Relaxed structures: YSn

In YSn, a fraction x of the Sn atoms was replaced by Ge. Every composition used one cell of 8 atoms with 4 of these sites, and the atoms and the lattice relaxed.

YSn (P21/m), relaxed in SG4 (VASP):
{"group": "P2_1/m", "cell": {"a": 4.459, "b": 4.229, "c": 6.068, "beta": 111.54}, "sites": [["Sn", "2e", 0.4076, 0.25, 0.8158], ["Y", "2e", 0.1355, 0.25, 0.2708]]}

YSn (P21/m), relaxed in rev-vdW-DF2 (VASP):
{"group": "P2_1/m", "cell": {"a": 4.473, "b": 4.277, "c": 6.107, "beta": 111.46}, "sites": [["Sn", "2e", 0.4053, 0.25, 0.8113], ["Y", "2e", 0.1341, 0.25, 0.2682]]}

YSn (P21/m), relaxed in r2SCAN+D3(BJ) (our DFT code):
{"group": "P2_1/m", "cell": {"a": 4.473, "b": 4.269, "c": 6.103, "beta": 111.48}, "sites": [["Sn", "2e", 0.4066, 0.25, 0.8139], ["Y", "2e", 0.1349, 0.25, 0.2698]]}

YSn (P21/m), relaxed in HSE06 (our DFT code):
{"group": "P2_1/m", "cell": {"a": 4.515, "b": 4.254, "c": 6.129, "beta": 111.61}, "sites": [["Sn", "2e", 0.408, 0.25, 0.8148], ["Y", "2e", 0.1349, 0.25, 0.27]]}

YSn (P21/m), relaxed in LDA (CP2K):
{"group": "P2_1/m", "cell": {"a": 4.404, "b": 4.183, "c": 5.995, "beta": 111.54}, "sites": [["Sn", "2e", 0.407, 0.25, 0.8144], ["Y", "2e", 0.1352, 0.25, 0.2705]]}

Y4Sn3Ge (Cm), relaxed in PBEsol (our DFT code):
{"group": "Cm", "cell": {"a": 8.839, "b": 8.293, "c": 5.99, "beta": 111.79}, "sites": [["Ge", "2a", 0.1708, 0.5, 0.1849], ["Sn", "2a", 0.1708, 0, 0.1854], ["Sn", "4b", 0.0809, 0.2578, 0.822], ["Y", "2a", 0.3048, 0, 0.7328], ["Y", "2a", 0.3073, 0.5, 0.7136], ["Y", "4b", 0.4423, 0.2506, 0.2697]]}

Y4Sn3Ge (Cm), relaxed in HSE06 (our DFT code):
{"group": "Cm", "cell": {"a": 8.953, "b": 8.338, "c": 6.053, "beta": 111.84}, "sites": [["Ge", "2a", 0.1711, 0.5, 0.1853], ["Sn", "2a", 0.171, 0, 0.1847], ["Sn", "4b", 0.0808, 0.2578, 0.8224], ["Y", "2a", 0.3045, 0, 0.7321], ["Y", "2a", 0.3073, 0.5, 0.7138], ["Y", "4b", 0.4423, 0.2507, 0.2696]]}

Y2SnGe (Pm), relaxed in r2SCAN (our DFT code):
{"group": "Pm", "cell": {"a": 4.418, "b": 4.104, "c": 5.974, "beta": 111.7}, "sites": [["Ge", "1a", 0.4073, 0, 0.8149], ["Sn", "1b", 0.5855, 0.5, 0.1708], ["Y", "1a", 0.1418, 0, 0.2835], ["Y", "1b", 0.8655, 0.5, 0.7308]]}

Y2SnGe (Pm), relaxed in PBEsol (our DFT code):
{"group": "Pm", "cell": {"a": 4.373, "b": 4.055, "c": 5.908, "beta": 111.71}, "sites": [["Ge", "1a", 0.4077, 0, 0.8156], ["Sn", "1b", 0.5851, 0.5, 0.1702], ["Y", "1a", 0.1419, 0, 0.2838], ["Y", "1b", 0.8652, 0.5, 0.7304]]}

Y2SnGe (Pm), relaxed in SG4 (VASP):
{"group": "Pm", "cell": {"a": 4.374, "b": 4.051, "c": 5.912, "beta": 111.71}, "sites": [["Ge", "1a", 0.4083, 0, 0.8167], ["Sn", "1b", 0.5846, 0.5, 0.1691], ["Y", "1a", 0.1424, 0, 0.2847], ["Y", "1b", 0.8648, 0.5, 0.7295]]}

Y2SnGe (Pm), relaxed in rev-vdW-DF2 (VASP):
{"group": "Pm", "cell": {"a": 4.396, "b": 4.099, "c": 5.954, "beta": 111.65}, "sites": [["Ge", "1a", 0.4058, 0, 0.812], ["Sn", "1b", 0.5871, 0.5, 0.1739], ["Y", "1a", 0.1412, 0, 0.2823], ["Y", "1b", 0.8659, 0.5, 0.7318]]}

Y2SnGe (Pm), relaxed in r2SCAN+D3(BJ) (our DFT code):
{"group": "Pm", "cell": {"a": 4.398, "b": 4.079, "c": 5.943, "beta": 111.71}, "sites": [["Ge", "1a", 0.4075, 0, 0.8152], ["Sn", "1b", 0.5853, 0.5, 0.1705], ["Y", "1a", 0.142, 0, 0.284], ["Y", "1b", 0.8652, 0.5, 0.7303]]}

Y2SnGe (Pm), relaxed in HSE06 (our DFT code):
{"group": "Pm", "cell": {"a": 4.428, "b": 4.079, "c": 5.967, "beta": 111.76}, "sites": [["Ge", "1a", 0.4078, 0, 0.8154], ["Sn", "1b", 0.585, 0.5, 0.1701], ["Y", "1a", 0.1417, 0, 0.2836], ["Y", "1b", 0.8655, 0.5, 0.7309]]}

Y2SnGe (started in Pm), relaxed in LDA (CP2K):
{"group": "Amm2", "cell": {"a": 4.015, "b": 4.326, "c": 10.863}, "sites": [["Ge", "2b", 0.5, 0, 0.4075], ["Sn", "2a", 0, 0, 0.5856], ["Y", "2a", 0, 0, 0.8651], ["Y", "2b", 0.5, 0, 0.142]]}

Y4SnGe3 (Cm), relaxed in PBEsol (our DFT code):
{"group": "Cm", "cell": {"a": 8.63, "b": 7.974, "c": 5.813, "beta": 111.87}, "sites": [["Ge", "2a", 0.3329, 0, 0.8325], ["Ge", "4b", 0.4187, 0.2439, 0.1765], ["Sn", "2a", 0.3329, 0.5, 0.8283], ["Y", "2a", 0.1911, 0.5, 0.2653], ["Y", "2a", 0.1951, 0, 0.2814], ["Y", "4b", 0.0552, 0.2496, 0.7198]]}

Y4SnGe3 (Cm), relaxed in HSE06 (our DFT code):
{"group": "Cm", "cell": {"a": 8.735, "b": 8.02, "c": 5.871, "beta": 111.93}, "sites": [["Ge", "2a", 0.3333, 0, 0.8332], ["Ge", "4b", 0.4187, 0.2443, 0.1766], ["Sn", "2a", 0.3327, 0.5, 0.8281], ["Y", "2a", 0.1908, 0.5, 0.2651], ["Y", "2a", 0.1952, 0, 0.2805], ["Y", "4b", 0.0553, 0.2494, 0.7201]]}

YGe (started in Cmcm), relaxed in SG4 (VASP):
{"group": "P2_1/m", "cell": {"a": 4.247, "b": 3.903, "c": 5.718, "beta": 111.79}, "sites": [["Ge", "2e", 0.4163, 0.25, 0.8323], ["Y", "2e", 0.1388, 0.25, 0.2778]]}

YGe (started in Cmcm), relaxed in rev-vdW-DF2 (VASP):
{"group": "P2_1/m", "cell": {"a": 4.272, "b": 3.953, "c": 5.765, "beta": 111.74}, "sites": [["Ge", "2e", 0.4133, 0.25, 0.8269], ["Y", "2e", 0.138, 0.25, 0.276]]}
